Mg2SiSe4 (Fd-3m)

This crystal was derived from Mg2SiO4 (Fd-3m) by replacing O by Se.

Structure relaxed by PBEsol in the program VASP. Also run on that structure: the hybrid HSEsol (VASP). Relaxed separately: the machine-learned potential PET-OMAD-S+D3(BJ).

Computing times, on virtual CPUs of a shared server
Method | k-points | One run
PBEsol (VASP) | 5×5×5 | 89 s on 1 CPU
HSEsol (VASP) | 3×3×3 | 5.9 min on 4 CPUs
PET-OMAD-S+D3(BJ) | n/a | under 1 s on 1 CPU
One run is the wall time to compute the 14-atom cell from scratch, at fixed geometry with those k-points, plus any analysis of its bands, orbitals and charges, which differs between methods.

Band gap (eV): PBEsol gives 0.05, HSEsol gives 0.88
Formation energy (eV/atom): PBEsol gives −0.785
Volume per atom (Å³): PBEsol gives 21.97, PET-OMAD-S+D3(BJ) gives 21.19
Bulk modulus (GPa): PBEsol gives 64, PET-OMAD-S+D3(BJ) gives 67
Shear modulus (GPa): PBEsol gives 30, PET-OMAD-S+D3(BJ) gives 36
Debye temperature from elasticity (K): PBEsol gives 313, PET-OMAD-S+D3(BJ) gives 341
Highest TO phonon at Γ (cm⁻¹): PBEsol gives 387, PET-OMAD-S+D3(BJ) gives 406

The PBEsol gap is so narrow that the bands may be crossed or inverted.

At 0 K, PBEsol finds no imaginary vibration at the zone centre.

Cubic, Fd-3m (No. 227, origin choice 1), with a = 10.715 Å
Se 32e (0.1248, 0.1248, 0.3752)
Mg 16c (0.1250, 0.1250, 0.1250)
Si 8b (0, 0, 1/2)

Mg has 6 Se at 2.68 Å; Si has 4 Se at 2.32 Å.